Monoclinic Nb3WPd4Si4 from first principles

The starting structure is that of NbPdSi (Pnma), with 1/4 of the Nb replaced by W in one ordered arrangement.

Method
The geometry is from PBEsol (VASP, 450 eV cutoff) under symmetry constraints. Values from the machine-learned potential MACE-MPA-0 follow a separate relaxation.

Computing times, on virtual CPUs of a shared server
Method | k-points | One run
PBEsol (VASP) | 5×9×5 | not given
rSCAN (Quantum ESPRESSO) | 5×9×5 | 12 min on 16 CPUs
MACE-MPA-0 | n/a | under 1 s on 1 CPU
One run is the wall time to compute the 12-atom cell from scratch, at fixed geometry with those k-points, plus any analysis of its bands, orbitals and charges, which differs between methods.

The density of states is a broadened average over interpolated bands, and can be 20% or more from the value at the Fermi level itself.

Properties
Formation energy (eV/atom): PBEsol gives −0.646, MACE-MPA-0 gives −0.602
Volume per atom (Å³): PBEsol gives 14.66, MACE-MPA-0 gives 14.67
Bulk modulus (GPa): MACE-MPA-0 gives 218
Density of states within 0.4 eV of E_F (states/eV per atom): PBEsol gives 0.53

It has no band gap in PBEsol, and the states at the Fermi level are mainly Nb d and Pd d.

Stability
At 0 K, MACE-MPA-0 finds no imaginary vibration in a supercell of 48 atoms.

Structure
The crystal is monoclinic, Pm (No. 6), with a = 6.393 Å, b = 3.705 Å, c = 7.425 Å, β = 90.4°. Its sites are Si 1a (0.233, 0, 0.134), 1a (0.722, 0, 0.365), 1b (0.773, 1/2, 0.871), 1b (0.271, 1/2, 0.631); Nb 1a (0.972, 0, 0.661), 1b (0.024, 1/2, 0.337), 1a (0.475, 0, 0.845); Pd 1a (0.853, 0, 0.065), 1a (0.350, 0, 0.436), 1b (0.648, 1/2, 0.565), 1b (0.151, 1/2, 0.936); W 1b (0.528, 1/2, 0.152).